Relaxed structures: GaAlS3

One point defect at a time was put into GaAlS3: Al-on-S antisite (next to 1 Al and 3 Ga); S interstitial; Li interstitial. The perfect cell has 30 atoms. Its lattice was held, and the atoms relaxed.

GaAlS3 (P-1), relaxed in PBEsol (GPAW):
{"group": "P-1", "cell": {"a": 3.629, "b": 6.985, "c": 7.951, "alpha": 102.4, "beta": 103.19, "gamma": 90.0}, "sites": [["Al", "2i", 0.0883, 0.801, 0.1767], ["Ga", "2i", 0.339, 0.6854, 0.6781], ["S", "2i", 0.1713, 0.5638, 0.3427], ["S", "2i", 0.1803, 0.1021, 0.3605], ["S", "2i", 0.4979, 0.2502, 0.9957]]}

A neutral Al-on-S antisite (next to 1 Al and 3 Ga) in GaAlS3 (P-1), 30-atom cell, spin-polarized, relaxed in PBEsol (GPAW):
30
Lattice="1.6422 -3.6288 -6.789 7.7401 1.8144 0.1158 -1.6422 -7.2576 6.789" pbc="T T T"
S 4.206 -3.486 -6.049
Al 7.456 -1.864 -5.375
Al 6.989 -3.356 -3.402
S 3.165 -3.554 -3.031
Ga 5.87 -7.129 -2.095
Ga 5.196 -3.381 -1.807
S 0.515 -9.006 -1.654
S 0.483 -5.472 -1.546
S 8.128 0.039 -1.539
Al 1.879 -7.247 -1.351
Al 1.666 -3.578 -1.337
S 5.043 -8.885 -0.67
S 4.996 -5.422 -0.626
S 4.953 -1.52 -0.459
S 2.673 -3.606 0.657
S 2.661 -7.302 0.773
Al 6.213 -1.883 1.34
Al 5.983 -5.341 1.377
S -0.341 -5.492 1.708
S -0.383 -1.799 1.679
S 7.031 -7.256 1.83
Ga 1.566 -9.009 2.009
Ga 2.03 -1.792 2.074
Ga 2.094 -5.416 2.159
S 4.521 -1.852 2.855
S 4.412 -5.368 3.011
S 1.747 -7.31 3.819
S 1.807 -3.563 3.805
Ga 4.072 -7.062 4.835
Al 0.086 -7.241 5.419

A neutral S interstitial in GaAlS3 (P-1), 30-atom cell, relaxed in PBEsol (GPAW):
31
Lattice="1.6422 -3.6288 -6.789 7.7401 1.8144 0.1158 -1.6422 -7.2576 6.789" pbc="T T T"
Al 7.768 -1.761 -5.257
S 8.883 -3.649 -4.717
S 5.998 -5.504 -3.709
S 6.009 -1.904 -3.71
S 3.324 -3.642 -2.942
Ga 5.664 -7.31 -2.015
Ga 5.753 -3.709 -2.021
Ga 5.626 -0.043 -2.036
S 0.402 -5.499 -1.518
Al 1.717 -7.291 -1.306
Al 1.67 -3.665 -1.319
S 8.021 -0.046 -1.122
S 5.124 -1.896 -0.579
S 5.135 -5.499 -0.542
S 2.752 -7.235 0.713
S 2.781 -0.153 0.685
S -0.018 -9.135 0.8
S 2.603 -3.677 0.753
Al 6.043 -1.851 1.492
Al 6.06 -5.589 1.566
S 7.264 -3.707 1.882
Ga 2.208 -9.157 2.029
Ga 1.94 -5.49 2.173
Ga 1.948 -1.857 2.177
S 6.885 -7.273 2.962
S 4.275 -5.459 3.088
S 1.685 -7.375 3.822
S 1.695 -3.663 3.885
S -1.128 -5.519 4.972
Al 0.079 -7.369 5.463
S 3.455 -5.478 6.265

A neutral Li interstitial in GaAlS3 (P-1), 30-atom cell, relaxed in PBEsol (GPAW):
31
Lattice="1.6422 -3.6288 -6.789 7.7401 1.8144 0.1158 -1.6422 -7.2576 6.789" pbc="T T T"
Al 7.694 -1.827 -5.366
Ga 3.663 -1.931 -4.606
S 5.904 -5.607 -3.766
S 6.042 -1.835 -3.815
S 3.383 -3.636 -2.946
Ga 5.773 -3.758 -2.225
Ga 5.666 -7.297 -1.901
S 8.198 -3.61 -1.865
S 0.536 -1.926 -1.923
Al 1.602 -7.242 -1.306
Li 3.239 -2.258 -0.978
S 5.056 -5.415 -0.599
S 5.598 -1.841 -0.584
Al 0.332 -3.718 -0.452
S 2.533 -0.15 0.625
S 2.546 -7.314 0.726
S 2.311 -3.671 0.692
Al 6.061 -5.485 1.393
S -0.356 -5.445 1.5
S 7.358 -7.291 1.628
S 7.304 -0.096 1.642
Al 5.964 -1.895 1.667
Ga 2.041 -5.527 2.274
Ga 1.894 -1.857 2.273
S 4.401 -5.391 2.978
S 1.721 -7.364 3.93
S 1.667 -3.691 3.937
Ga 4.259 -7.174 4.611
S 6.49 -3.607 4.97
Al -0.078 -7.24 5.401
S 3.449 -5.539 6.188
